Sc2GaSn3 (I41/amd)

The starting structure is a calculated one, made by putting other elements into a structure from the Materials Project or the Crystallography Open Database and relaxing it with the learned potential PET-OMat.

How was it computed?
We optimised the atoms and lattice with plane-wave r2SCAN in our DFT code, keeping the symmetry. We then ran the hybrid HSE06 (our DFT code) on the result. For comparison we relaxed it with PBEsol (our DFT code) and the machine-learned potential PET-MAD-S 1.6.

Computing times, on virtual CPUs of a shared AMD EPYC server
Method | k-points | One run
r2SCAN (our DFT code) | 8×8×8 | 2.3 min on 1 CPU
r2SCAN (VASP) | 8×8×8 | not given
PBEsol (our DFT code) | 8×8×8 | 80 s on 1 CPU
r2SCAN+D3(BJ) (our DFT code) | 8×8×8 | 68 s on 1 CPU
HSE06 (our DFT code) | 8×8×8 | 2.5 min on 16 CPUs
PET-MAD-S 1.6 | n/a | under 1 s on 1 CPU
One run is the wall time to compute the 12-atom cell from scratch, at fixed geometry with those k-points, plus any analysis of its bands, orbitals and charges, which differs between methods.

HSE06 tends to make a metal's bands too wide and its moments too large, so a GGA is often nearer to measurement. The density of states is a broadened average over interpolated bands, and can be 20% or more from the value at the Fermi level itself.

What does the calculation predict?
Property | r2SCAN | HSE06 | PBEsol | PET-MAD-S 1.6
Formation energy (eV/atom) | −0.490 | n/a | −0.558 | −0.476
Volume per atom (Å³) | 22.09 | n/a | 21.44 | 22.15
Bulk modulus (GPa) | n/a | n/a | 74 | 62
Density of states within 0.4 eV of E_F (states/eV per atom) | 0.45 | 0.38 | 0.48 | n/a
Shear modulus (GPa) | n/a | n/a | 48 | 39
Debye temperature from elasticity (K) | n/a | n/a | 318 | 288
Highest phonon at Γ (cm⁻¹) | n/a | n/a | 247 | 237

It has no band gap in r2SCAN, and the states at the Fermi level are mainly Sc d and Sn p. It has none in HSE06 either.

What is known of its stability?
At 0 K, PBEsol finds no imaginary vibration at the zone centre.

Where are the atoms?
The crystal is tetragonal, I41/amd (No. 141, origin choice 1), with a = 4.155 Å, c = 30.706 Å. Its sites are Sc 8e (0, 0, 0.1733); Ga 4b (0, 0, 1/2); Sn 4a (0, 0, 0), 8e (0, 0, 0.3401).